TiCrTe4 (C2/m)

The starting structure is that of CrTe2 (P-3m1), with 1/2 of the Cr replaced by Ti in one ordered arrangement.

Method
The geometry is from rev-vdW-DF2 (VASP, 500 eV cutoff) under symmetry constraints.

Computing times, on virtual CPUs of a shared server
Method | k-points | One run
rev-vdW-DF2 (VASP) | 10×6×10 | 3 min on 16 CPUs
One run is the wall time to compute the 6-atom cell from scratch, at fixed geometry with those k-points, plus any analysis of its bands, orbitals and charges, which differs between methods.

The density of states is a broadened average over interpolated bands, and can be 20% or more from the value at the Fermi level itself. The spins were started parallel, and another order may lie lower.

Structure
The crystal is monoclinic (C2/m). Its primitive cell in JSON:
{"lattice_angstrom": [[0.0, 3.782, 0.0], [-3.0746, 0.0, 5.6144], [7.2206, -1.891, 0.22]], "species": ["Ti", "Cr", "Te", "Te", "Te", "Te"], "fractional": [[0.0, 0.0, 0.0], [0.5, 0.5, 0.0], [0.6312, 0.3031, 0.2624], [0.8715, 0.2109, 0.7431], [0.1285, 0.7891, 0.2569], [0.3688, 0.6969, 0.7376]]}

Properties
Method | Formation energy (eV/atom) | Spin moment per atom (μB) | Volume per atom (Å³) | Density of states at E_F (states/eV per atom)
rev-vdW-DF2 | −0.424 | 0.42 | 25.98 | 0.41

It has no band gap in rev-vdW-DF2, and the states at the Fermi level are mainly Te p, Cr d and Ti d. Local-orbital LDA in the program CP2K has no result, as it failed a test of convergence.